Relaxed structures: Ba3Sr

In Ba3Sr, every Sr atom was replaced by Ca, Y or La. Each began in the structure of Ba3Sr, and the atoms and the lattice relaxed within its symmetry.

Ba3Sr (Fm-3m), relaxed in r2SCAN (our DFT code):
{"group": "Fm-3m", "cell": {"a": 10.009}, "sites": [["Ba", "4a", 0, 0, 0], ["Ba", "8c", 0.25, 0.25, 0.25], ["Sr", "4b", 0, 0, 0.5]]}

Ba3Sr (Fm-3m), relaxed in AM05 (VASP):
{"group": "Fm-3m", "cell": {"a": 9.794}, "sites": [["Ba", "4a", 0, 0, 0], ["Ba", "8c", 0.25, 0.25, 0.25], ["Sr", "4b", 0, 0, 0.5]]}

Ba3Sr (Fm-3m), relaxed in rMS-RPBEl (VASP):
{"group": "Fm-3m", "cell": {"a": 10.183}, "sites": [["Ba", "4a", 0, 0, 0], ["Ba", "8c", 0.25, 0.25, 0.25], ["Sr", "4b", 0, 0, 0.5]]}

Ba3Sr (Fm-3m), relaxed in MS2 (GPAW):
{"group": "Fm-3m", "cell": {"a": 9.945}, "sites": [["Ba", "4a", 0, 0, 0], ["Ba", "8c", 0.25, 0.25, 0.25], ["Sr", "4b", 0, 0, 0.5]]}

Ba3Sr (Fm-3m), relaxed in HSE06 (our DFT code):
{"group": "Fm-3m", "cell": {"a": 10.117}, "sites": [["Ba", "4a", 0, 0, 0], ["Ba", "8c", 0.25, 0.25, 0.25], ["Sr", "4b", 0, 0, 0.5]]}

Ba3Sr (Fm-3m), relaxed in WC (SIESTA):
{"group": "Fm-3m", "cell": {"a": 9.435}, "sites": [["Ba", "4a", 0, 0, 0], ["Ba", "8c", 0.25, 0.25, 0.25], ["Sr", "4b", 0, 0, 0.5]]}

Ba3Ca (Fm-3m), relaxed in AM05 (VASP):
{"group": "Fm-3m", "cell": {"a": 9.587}, "sites": [["Ba", "4a", 0, 0, 0], ["Ba", "8c", 0.25, 0.25, 0.25], ["Ca", "4b", 0, 0, 0.5]]}

Ba3Ca (Fm-3m), relaxed in rMS-RPBEl (VASP):
{"group": "Fm-3m", "cell": {"a": 9.96}, "sites": [["Ba", "4a", 0, 0, 0], ["Ba", "8c", 0.25, 0.25, 0.25], ["Ca", "4b", 0, 0, 0.5]]}

Ba3Ca (Fm-3m), relaxed in MS2 (GPAW):
{"group": "Fm-3m", "cell": {"a": 9.737}, "sites": [["Ba", "4a", 0, 0, 0], ["Ba", "8c", 0.25, 0.25, 0.25], ["Ca", "4b", 0, 0, 0.5]]}

Ba3Ca (Fm-3m), relaxed in HSE06 (our DFT code):
{"group": "Fm-3m", "cell": {"a": 9.892}, "sites": [["Ba", "4a", 0, 0, 0], ["Ba", "8c", 0.25, 0.25, 0.25], ["Ca", "4b", 0, 0, 0.5]]}

Ba3Ca (Fm-3m), relaxed in WC (SIESTA):
{"group": "Fm-3m", "cell": {"a": 9.25}, "sites": [["Ba", "4a", 0, 0, 0], ["Ba", "8c", 0.25, 0.25, 0.25], ["Ca", "4b", 0, 0, 0.5]]}

Ba3Y (Fm-3m), relaxed in r2SCAN (our DFT code):
{"group": "Fm-3m", "cell": {"a": 9.44}, "sites": [["Ba", "4a", 0, 0, 0], ["Ba", "8c", 0.25, 0.25, 0.25], ["Y", "4b", 0, 0, 0.5]]}

Ba3Y (Fm-3m), relaxed in PBEsol (our DFT code):
{"group": "Fm-3m", "cell": {"a": 9.123}, "sites": [["Ba", "4a", 0, 0, 0], ["Ba", "8c", 0.25, 0.25, 0.25], ["Y", "4b", 0, 0, 0.5]]}

Ba3Y (Fm-3m), relaxed in AM05 (VASP):
{"group": "Fm-3m", "cell": {"a": 9.219}, "sites": [["Ba", "4a", 0, 0, 0], ["Ba", "8c", 0.25, 0.25, 0.25], ["Y", "4b", 0, 0, 0.5]]}

Ba3Y (Fm-3m), relaxed in rMS-RPBEl (VASP):
{"group": "Fm-3m", "cell": {"a": 9.539}, "sites": [["Ba", "4a", 0, 0, 0], ["Ba", "8c", 0.25, 0.25, 0.25], ["Y", "4b", 0, 0, 0.5]]}

Ba3Y (Fm-3m), relaxed in MS2 (GPAW):
{"group": "Fm-3m", "cell": {"a": 9.381}, "sites": [["Ba", "4a", 0, 0, 0], ["Ba", "8c", 0.25, 0.25, 0.25], ["Y", "4b", 0, 0, 0.5]]}

Ba3Y (Fm-3m), relaxed in HSE06 (our DFT code):
{"group": "Fm-3m", "cell": {"a": 9.51}, "sites": [["Ba", "4a", 0, 0, 0], ["Ba", "8c", 0.25, 0.25, 0.25], ["Y", "4b", 0, 0, 0.5]]}

Ba3Y (Fm-3m), relaxed in WC (SIESTA):
{"group": "Fm-3m", "cell": {"a": 8.969}, "sites": [["Ba", "4a", 0, 0, 0], ["Ba", "8c", 0.25, 0.25, 0.25], ["Y", "4b", 0, 0, 0.5]]}

Ba3La (Fm-3m), relaxed in PBEsol (our DFT code):
{"group": "Fm-3m", "cell": {"a": 9.25}, "sites": [["Ba", "4a", 0, 0, 0], ["Ba", "8c", 0.25, 0.25, 0.25], ["La", "4b", 0, 0, 0.5]]}

Ba3La (Fm-3m), relaxed in AM05 (VASP):
{"group": "Fm-3m", "cell": {"a": 9.367}, "sites": [["Ba", "4a", 0, 0, 0], ["Ba", "8c", 0.25, 0.25, 0.25], ["La", "4b", 0, 0, 0.5]]}

Ba3La (Fm-3m), relaxed in rMS-RPBEl (VASP):
{"group": "Fm-3m", "cell": {"a": 9.685}, "sites": [["Ba", "4a", 0, 0, 0], ["Ba", "8c", 0.25, 0.25, 0.25], ["La", "4b", 0, 0, 0.5]]}

Ba3La (Fm-3m), relaxed in MS2 (GPAW):
{"group": "Fm-3m", "cell": {"a": 9.512}, "sites": [["Ba", "4a", 0, 0, 0], ["Ba", "8c", 0.25, 0.25, 0.25], ["La", "4b", 0, 0, 0.5]]}

Ba3La (Fm-3m), relaxed in HSE06 (our DFT code):
{"group": "Fm-3m", "cell": {"a": 9.679}, "sites": [["Ba", "4a", 0, 0, 0], ["Ba", "8c", 0.25, 0.25, 0.25], ["La", "4b", 0, 0, 0.5]]}

Ba3La (Fm-3m), relaxed in WC (SIESTA):
{"group": "Fm-3m", "cell": {"a": 9.12}, "sites": [["Ba", "4a", 0, 0, 0], ["Ba", "8c", 0.25, 0.25, 0.25], ["La", "4b", 0, 0, 0.5]]}

Ba3Ca (Fm-3m), held on the lattice of Ba3Sr, relaxed in r2SCAN (our DFT code):
{"group": "Fm-3m", "cell": {"a": 10.009}, "sites": [["Ba", "4a", 0, 0, 0], ["Ba", "8c", 0.25, 0.25, 0.25], ["Ca", "4b", 0, 0, 0.5]]}

Ba3Ca (Fm-3m), held on the lattice of Ba3Sr, relaxed in PBEsol (our DFT code):
{"group": "Fm-3m", "cell": {"a": 9.664}, "sites": [["Ba", "4a", 0, 0, 0], ["Ba", "8c", 0.25, 0.25, 0.25], ["Ca", "4b", 0, 0, 0.5]]}

Ba3Ca (Fm-3m), held on the lattice of Ba3Sr, relaxed in AM05 (VASP):
{"group": "Fm-3m", "cell": {"a": 9.794}, "sites": [["Ba", "4a", 0, 0, 0], ["Ba", "8c", 0.25, 0.25, 0.25], ["Ca", "4b", 0, 0, 0.5]]}

Ba3Ca (Fm-3m), held on the lattice of Ba3Sr, relaxed in rMS-RPBEl (VASP):
{"group": "Fm-3m", "cell": {"a": 10.182}, "sites": [["Ba", "4a", 0, 0, 0], ["Ba", "8c", 0.25, 0.25, 0.25], ["Ca", "4b", 0, 0, 0.5]]}

Ba3Ca (Fm-3m), held on the lattice of Ba3Sr, relaxed in MS2 (GPAW):
{"group": "Fm-3m", "cell": {"a": 9.945}, "sites": [["Ba", "4a", 0, 0, 0], ["Ba", "8c", 0.25, 0.25, 0.25], ["Ca", "4b", 0, 0, 0.5]]}

Ba3Ca (Fm-3m), held on the lattice of Ba3Sr, relaxed in HSE06 (our DFT code):
{"group": "Fm-3m", "cell": {"a": 10.117}, "sites": [["Ba", "4a", 0, 0, 0], ["Ba", "8c", 0.25, 0.25, 0.25], ["Ca", "4b", 0, 0, 0.5]]}

Ba3Ca (Fm-3m), held on the lattice of Ba3Sr, relaxed in WC (SIESTA):
{"group": "Fm-3m", "cell": {"a": 9.436}, "sites": [["Ba", "4a", 0, 0, 0], ["Ba", "8c", 0.25, 0.25, 0.25], ["Ca", "4b", 0, 0, 0.5]]}
